Crystal record: Nb2TiVO8 (Pmmm)

The starting structure is that of VO2 (P4_2/mnm), with 1/2 of the V replaced by Nb and 1/4 of the V replaced by Ti in one ordered arrangement.

Method
The geometry is from PBEsol (VASP, 520 eV cutoff) under symmetry constraints. Values from the machine-learned potential MACE-MPA-0 follow a separate relaxation.

Computing times, on virtual CPUs of a shared server
Method | k-points | One run
PBEsol (VASP) | 11×5×5 | 3.2 min on 8 CPUs
MACE-MPA-0 | n/a | under 1 s on 1 CPU
One run is the wall time to compute the 12-atom cell from scratch, at fixed geometry with those k-points, plus any analysis of its bands, orbitals and charges, which differs between methods.

A machine-learned potential finds that this structure, once disturbed, distorts and gains at least 9 meV per atom. The density of states is a broadened average over interpolated bands, and can be 20% or more from the value at the Fermi level itself. PBEsol often misses the gap of magnetic compounds like this one. The spins were started parallel, and another order may lie lower.

Structure
The crystal is orthorhombic (Pmmm). Its primitive cell in extended XYZ format, in Å:
12
Lattice="2.952 0 0 0 0 -6.6971 0 6.6398 0" pbc="T T T"
O 0 4.663 0
O 0 1.977 0
O 1.476 3.32 -1.979
O 1.476 3.32 -4.718
O 0 1.319 -3.349
O 0 5.32 -3.349
O 1.476 0 -5.377
O 1.476 0 -1.32
Ti 1.476 0 -3.349
V 0 0 0
Nb 1.476 3.32 0
Nb 0 3.32 -3.349

Stability
At 0 K, MACE-MPA-0 finds it unstable, with imaginary vibration at the zone centre (down to 112i cm⁻¹).

Properties
Property | Method and value
Formation energy (eV/atom) | PBEsol gives −2.715
Spin moment per atom (μB) | PBEsol gives 0.16
Volume per atom (Å³) | PBEsol gives 10.94, MACE-MPA-0 gives 11.60
Bulk modulus (GPa) | MACE-MPA-0 gives 198
Density of states within 0.4 eV of E_F (states/eV per atom) | PBEsol gives 0.50

It has no band gap in PBEsol, and the states at the Fermi level are mainly V d and Nb d.